Relaxed structures: LaCo2Ge2

In LaCo2Ge2, a fraction x of the Ge atoms was replaced by Si. Every composition used one cell of 10 atoms with 4 of these sites, and the atoms and the lattice relaxed.

LaCo2Ge2 (I4/mmm), relaxed in HSE12s+SOC:
{"group": "I4/mmm", "cell": {"a": 4.095, "c": 10.047}, "sites": [["Co", "4d", 0, 0.5, 0.25], ["Ge", "4e", 0, 0, 0.3639], ["La", "2a", 0, 0, 0]]}

LaCo2SiGe (started in I4mm), relaxed in HSE06:
{"group": "Fmm2", "cell": {"a": 5.624, "b": 5.627, "c": 10.268}, "sites": [["Co", "8b", 0.25, 0.25, 0.2546], ["Ge", "4a", 0, 0, 0.635], ["La", "4a", 0, 0, 0.9981], ["Si", "4a", 0, 0, 0.3576]]}

LaCo2SiGe (started in I4mm), relaxed in HSE12s+SOC:
{"group": "Fmm2", "cell": {"a": 5.693, "b": 5.696, "c": 10.026}, "sites": [["Co", "8b", 0.25, 0.25, 0.2546], ["Ge", "4a", 0, 0, 0.6346], ["La", "4a", 0, 0, 0.9983], ["Si", "4a", 0, 0, 0.358]]}

LaCo2Si2 (Fmmm), relaxed in HSE12s+SOC:
{"group": "Fmmm", "cell": {"a": 5.61, "b": 5.612, "c": 9.995}, "sites": [["Co", "8f", 0.25, 0.25, 0.25], ["La", "4a", 0, 0, 0], ["Si", "8i", 0, 0, 0.3591]]}
